Computed properties of RbBa2SbO (P4/mmm)

This crystal was built from KBa2SbO (P4/mmm) by replacing K by Rb.

We optimised the atoms and lattice with plane-wave HSE06 in VASP, keeping the symmetry. For comparison we relaxed it with r2SCAN (VASP) and the machine-learned potential MACE-MPA-0+D3(BJ).

Computing times, on virtual CPUs of a shared Intel Xeon server
Method | k-points | One run
HSE06 (VASP) | 4×4×5 | 6.9 min on 16 CPUs
r2SCAN (VASP) | 4×4×5 | 1.8 min on 1 CPU
MS1 (VASP) | 4×4×5 | 1.8 min on 1 CPU
SCAN (VASP) | 4×4×5 | 2.5 min on 1 CPU
ωB97X (VASP) | 3×3×3 | 3.2 min on 8 CPUs
MACE-MPA-0+D3(BJ) | n/a | under 1 s on 1 CPU
One run is the wall time to compute the 5-atom cell from scratch, at fixed geometry with those k-points, plus any analysis of its bands, orbitals and charges, which differs between methods. Semilocal runs correct the energies, forces and stresses of ωB97X (VASP) for a coarse k-mesh, and a single run's time leaves them out.

Spin-orbit coupling is left out of the properties listed below, though the crystal holds Sb.

The crystal is tetragonal (P4/mmm). Its primitive cell in JSON:
{"lattice_angstrom": [[5.42, 0.0, 0.0], [0.0, 5.42, 0.0], [0.0, 0.0, 5.4261]], "species": ["O", "Rb", "Sb", "Ba", "Ba"], "fractional": [[0.0, 0.0, 0.5], [0.0, 0.0, 0.0], [0.5, 0.5, 0.0], [0.0, 0.5, 0.5], [0.5, 0.0, 0.5]]}

Band gap (eV): HSE06 gives 0.70, r2SCAN gives 0.49
Formation energy (eV/atom): HSE06 gives −1.531, r2SCAN gives −1.674, MACE-MPA-0+D3(BJ) gives −1.509
Volume per atom (Å³): HSE06 gives 31.88, r2SCAN gives 32.08, MACE-MPA-0+D3(BJ) gives 31.31
Bulk modulus (GPa): MACE-MPA-0+D3(BJ) gives 40
Harmonic-mean electron mass (m_e): r2SCAN gives 0.178
Harmonic-mean hole mass (m_e): r2SCAN gives 0.27

In HSE06 the gap is direct; the valence edge is mainly Sb p; the conduction edge is mainly Ba d. ωB97X typically makes a semiconductor's gap 4.2 eV too wide. The hybrid ωB97X in the program VASP disagrees on the band gap, giving 4.58 eV. LDA in the program VASP disagrees on the band gap, giving 0.00 eV.

At 0 K, PBEsol in the program Quantum ESPRESSO finds a vibration that is very soft or unstable.